Relaxed structures: Cu2GaAlTe4

In Cu2GaAlTe4, one Cu atom in 8 was replaced by Zn, Hg or Pb. All runs used one cell of 32 atoms, in which the atoms and the lattice relaxed.

Cu2GaAlTe4 (I-42m), relaxed in PBEsol:
{"group": "I-42m", "cell": {"a": 6.02, "c": 11.849}, "sites": [["Al", "2b", 0, 0, 0.5], ["Cu", "4d", 0, 0.5, 0.25], ["Ga", "2a", 0, 0, 0], ["Te", "8i", 0.2498, 0.2498, 0.367]]}

Cu2GaAlTe4 (I-42m), relaxed in r2SCAN+SOC:
{"group": "I-42m", "cell": {"a": 6.042, "c": 12.019}, "sites": [["Al", "2b", 0, 0, 0.5], ["Cu", "4d", 0, 0.5, 0.25], ["Ga", "2a", 0, 0, 0], ["Te", "8i", 0.2494, 0.2494, 0.3686]]}

Zn substituting for Cu in Cu2GaAlTe4 (I-42m), 1 in 8, relaxed in r2SCAN:
{"group": "I-4", "cell": {"a": 8.641, "c": 23.912}, "sites": [["Al", "8g", 0.2461, 0.2494, 0.1239], ["Cu", "2a", 0, 0, 0], ["Cu", "2b", 0, 0, 0.5], ["Cu", "2c", 0, 0.5, 0.25], ["Cu", "4e", 0, 0, 0.2478], ["Cu", "4f", 0, 0.5, 0.0004], ["Ga", "8g", 0.2448, 0.7507, 0.1236], ["Te", "8g", 0.0027, 0.2437, 0.6891], ["Te", "8g", 0.0028, 0.7505, 0.4411], ["Te", "8g", 0.003, 0.7497, 0.9415], ["Te", "8g", 0.0032, 0.2511, 0.1909], ["Zn", "2d", 0, 0.5, 0.75]]}

Zn substituting for Cu in Cu2GaAlTe4 (I-42m), 1 in 8, relaxed in PBEsol:
{"group": "I-4", "cell": {"a": 8.61, "c": 23.593}, "sites": [["Al", "8g", 0.2459, 0.2494, 0.1238], ["Cu", "2a", 0, 0, 0], ["Cu", "2b", 0, 0, 0.5], ["Cu", "2c", 0, 0.5, 0.25], ["Cu", "4e", 0, 0, 0.2478], ["Cu", "4f", 0, 0.5, 0.0005], ["Ga", "8g", 0.2449, 0.7507, 0.1236], ["Te", "8g", 0.0022, 0.2429, 0.6896], ["Te", "8g", 0.0023, 0.7505, 0.4421], ["Te", "8g", 0.0024, 0.7497, 0.9425], ["Te", "8g", 0.0026, 0.2512, 0.1917], ["Zn", "2d", 0, 0.5, 0.75]]}

Hg substituting for Cu in Cu2GaAlTe4 (I-42m), 1 in 8, relaxed in r2SCAN:
{"group": "I-4", "cell": {"a": 8.679, "c": 24.021}, "sites": [["Al", "8g", 0.2438, 0.2516, 0.1227], ["Cu", "2a", 0, 0, 0], ["Cu", "2b", 0, 0, 0.5], ["Cu", "2c", 0, 0.5, 0.25], ["Cu", "4e", 0, 0, 0.2471], ["Cu", "4f", 0, 0.5, 0.5016], ["Ga", "8g", 0.2427, 0.7486, 0.1225], ["Hg", "2d", 0, 0.5, 0.75], ["Te", "8g", 0.0026, 0.2314, 0.6851], ["Te", "8g", 0.0029, 0.7479, 0.4428], ["Te", "8g", 0.003, 0.751, 0.9411], ["Te", "8g", 0.0032, 0.2515, 0.1907]]}

Hg substituting for Cu in Cu2GaAlTe4 (I-42m), 1 in 8, relaxed in PBEsol:
{"group": "I-4", "cell": {"a": 8.648, "c": 23.681}, "sites": [["Al", "8g", 0.2436, 0.2515, 0.1226], ["Cu", "2a", 0, 0, 0], ["Cu", "2b", 0, 0, 0.5], ["Cu", "2c", 0, 0.5, 0.25], ["Cu", "4e", 0, 0, 0.247], ["Cu", "4f", 0, 0.5, 0.5017], ["Ga", "8g", 0.2426, 0.7485, 0.1225], ["Hg", "2d", 0, 0.5, 0.75], ["Te", "8g", 0.0022, 0.2308, 0.6856], ["Te", "8g", 0.0024, 0.748, 0.4438], ["Te", "8g", 0.0024, 0.751, 0.942], ["Te", "8g", 0.0027, 0.2516, 0.1916]]}

Pb substituting for Cu in Cu2GaAlTe4 (I-42m), 1 in 8, relaxed in r2SCAN:
{"group": "I-4", "cell": {"a": 8.717, "c": 24.291}, "sites": [["Al", "8g", 0.241, 0.2549, 0.1208], ["Cu", "2a", 0, 0, 0], ["Cu", "2b", 0, 0, 0.5], ["Cu", "2c", 0, 0.5, 0.25], ["Cu", "4e", 0, 0, 0.2457], ["Cu", "4f", 0, 0.5, 0.5049], ["Ga", "8g", 0.2392, 0.7448, 0.1205], ["Pb", "2d", 0, 0.5, 0.75], ["Te", "8g", 0.0028, 0.2147, 0.6787], ["Te", "8g", 0.0029, 0.7533, 0.9406], ["Te", "8g", 0.0032, 0.7438, 0.4457], ["Te", "8g", 0.0037, 0.2524, 0.1903]]}

Pb substituting for Cu in Cu2GaAlTe4 (I-42m), 1 in 8, relaxed in PBEsol:
{"group": "I-4", "cell": {"a": 8.686, "c": 23.919}, "sites": [["Al", "8g", 0.2407, 0.2549, 0.1208], ["Cu", "2a", 0, 0, 0], ["Cu", "2b", 0, 0, 0.5], ["Cu", "2c", 0, 0.5, 0.25], ["Cu", "4e", 0, 0, 0.2451], ["Cu", "4f", 0, 0.5, 0.5051], ["Ga", "8g", 0.2391, 0.7447, 0.1206], ["Pb", "2d", 0, 0.5, 0.75], ["Te", "8g", 0.0022, 0.7534, 0.9414], ["Te", "8g", 0.0025, 0.2126, 0.6792], ["Te", "8g", 0.0027, 0.7441, 0.4467], ["Te", "8g", 0.0032, 0.2527, 0.1912]]}

Pb substituting for Cu in Cu2GaAlTe4 (I-42m), 1 in 8, relaxed in r2SCAN+SOC:
{"group": "I-4", "cell": {"a": 8.719, "c": 24.296}, "sites": [["Al", "8g", 0.241, 0.255, 0.1208], ["Cu", "2a", 0, 0, 0], ["Cu", "2b", 0, 0, 0.5], ["Cu", "2c", 0, 0.5, 0.25], ["Cu", "4e", 0, 0, 0.2456], ["Cu", "4f", 0, 0.5, 0.5049], ["Ga", "8g", 0.2393, 0.7449, 0.1205], ["Pb", "2d", 0, 0.5, 0.75], ["Te", "8g", 0.0029, 0.2144, 0.6788], ["Te", "8g", 0.003, 0.7533, 0.9406], ["Te", "8g", 0.0032, 0.7439, 0.4457], ["Te", "8g", 0.0038, 0.2525, 0.1903]]}
